Relaxed structures: SrFe4Sb12

In SrFe4Sb12, every Sr atom was replaced by Ca, Ba or Nd. Each began in the structure of SrFe4Sb12, and the atoms and the lattice relaxed within its symmetry.

CaFe4Sb12 (Im-3), held on the lattice of SrFe4Sb12, spin-polarized, relaxed in PBE (VASP):
{"group": "Im-3", "cell": {"a": 9.218}, "sites": [["Ca", "2a", 0, 0, 0], ["Fe", "8c", 0.25, 0.25, 0.25], ["Sb", "24g", 0, 0.1619, 0.334]]}
